Crystal record: LuGe2NbO8 (I-4m2)

LuGe2NbO8 was derived from LuSi2NbO8 (I-4m2; itself made from HfSiO4 by substitution) by replacing Si by Ge.

The geometry is from PBE (420 eV cutoff) under symmetry constraints. Values from the machine-learned potential SevenNet-l3i5 and r2SCAN follow a separate relaxation.

Computing times, on virtual CPUs of a shared Intel Xeon (Granite Rapids) server
Method | k-points | One run
PBE | 5×5×5 | 86 s on 1 CPU
r2SCAN | 5×5×5 | 51 s on 1 CPU
SevenNet-l3i5 | n/a | 1.2 s on 1 CPU
One run is the wall time to compute the 12-atom cell from scratch, at fixed geometry with those k-points, plus any analysis of its bands, orbitals and charges, which differs between methods.

data_LuGe2NbO8
_symmetry_space_group_name_H-M 'I-4m2'
_symmetry_Int_Tables_number 119
_cell_length_a 6.79
_cell_length_b 6.79
_cell_length_c 6.271
_cell_angle_alpha 90
_cell_angle_beta 90
_cell_angle_gamma 90
loop_
_atom_site_label
_atom_site_fract_x
_atom_site_fract_y
_atom_site_fract_z
O1 0 0.1776 0.2945
O2 0.3027 0 0.0643
Ge1 0.5 0 0.25
Ge2 0 0 0.5
Nb1 0 0 0
Lu1 0 0.5 0.25

Lu has 8 O at 2.21 to 2.38 Å; Nb has 8 O at 2.09 to 2.21 Å; Ge has 4 O at 1.76 to 1.77 Å.

Property | PBE | SevenNet-l3i5 | r2SCAN
Band gap (eV) | 2.90 | n/a | 3.24
Formation energy (eV/atom) | −2.270 | −2.301 | −2.527
Volume per atom (Å³) | 12.04 | 12.02 | 11.69
Bulk modulus (GPa) | 181 | 188 | 206
Harmonic-mean electron mass (m_e) | 2.020 | n/a | 2.125
Shear modulus (GPa) | 79 | 77 | 89
Debye temperature from elasticity (K) | 519 | 511 | 546

In PBE the gap is indirect; the valence edge is mainly O p; the conduction edge is mainly Nb d.

At 0 K, PBE finds no imaginary vibration at the zone centre.